Relaxed structures: MgMoN2

In MgMoN2, one Mg atom in 8 was replaced by Be, Sr or Lu. All runs used one cell of 32 atoms, in which the atoms and the lattice relaxed.

Be substituting for Mg in MgMoN2 (P63/mmc), 1 in 8, relaxed in r2SCAN:
32
Lattice="5.7946 0 0 -2.8973 5.0352 0.0059 0 0.0124 10.4662" pbc="T T T"
Be 0 0.536 0.169
N 1.373 0.811 1.255
N 4.422 0.811 1.255
N 2.897 3.339 1.34
N 0 3.356 1.319
Mo 0 1.675 2.6
Mo 2.897 1.662 2.576
Mo -1.46 4.179 2.596
Mo 1.46 4.179 2.596
N 1.448 0.828 3.871
N 4.346 0.828 3.871
N 0 3.344 3.888
N 2.897 3.33 3.887
Mg 1.448 2.498 5.24
Mg 4.347 2.498 5.24
Mg 0 5.022 5.23
Mg 2.897 5.019 5.236
N 0 1.652 6.58
N 2.897 1.658 6.566
N -1.445 4.181 6.56
N 1.445 4.181 6.56
Mo 1.45 0.812 7.864
Mo 4.345 0.812 7.864
Mo 0 3.336 7.856
Mo 2.897 3.35 7.85
N 2.897 1.673 9.139
N -1.444 4.189 9.116
N 1.444 4.189 9.116
N 0 1.593 9.225
Mg 1.497 2.61 10.441
Mg 4.297 2.61 10.441
Mg 0 5.04 10.438

Sr substituting for Mg in MgMoN2 (P63/mmc), 1 in 8, relaxed in r2SCAN:
{"group": "P-3m1", "cell": {"a": 5.875, "c": 10.754}, "sites": [["Mg", "1b", 0, 0, 0.5], ["Mg", "3e", 0, 0.5, 0], ["Mg", "3f", 0, 0.5, 0.5], ["Mo", "2d", "1/3", "2/3", 0.74], ["Mo", "6i", 0.1676, 0.3352, 0.2546], ["N", "2d", "1/3", "2/3", 0.1303], ["N", "2d", "1/3", "2/3", 0.3736], ["N", "6i", 0.1657, 0.3313, 0.6238], ["N", "6i", 0.1768, 0.3537, 0.8605], ["Sr", "1a", 0, 0, 0]]}

Lu substituting for Mg in MgMoN2 (P63/mmc), 1 in 8, relaxed in r2SCAN:
{"group": "P-3m1", "cell": {"a": 5.888, "c": 10.546}, "sites": [["Lu", "1a", 0, 0, 0], ["Mg", "1b", 0, 0, 0.5], ["Mg", "3e", 0, 0.5, 0], ["Mg", "3f", 0, 0.5, 0.5], ["Mo", "2d", "1/3", "2/3", 0.7471], ["Mo", "6i", 0.1674, 0.3348, 0.2517], ["N", "2d", "1/3", "2/3", 0.1289], ["N", "2d", "1/3", "2/3", 0.3727], ["N", "6i", 0.1664, 0.3329, 0.6269], ["N", "6i", 0.171, 0.342, 0.8693]]}
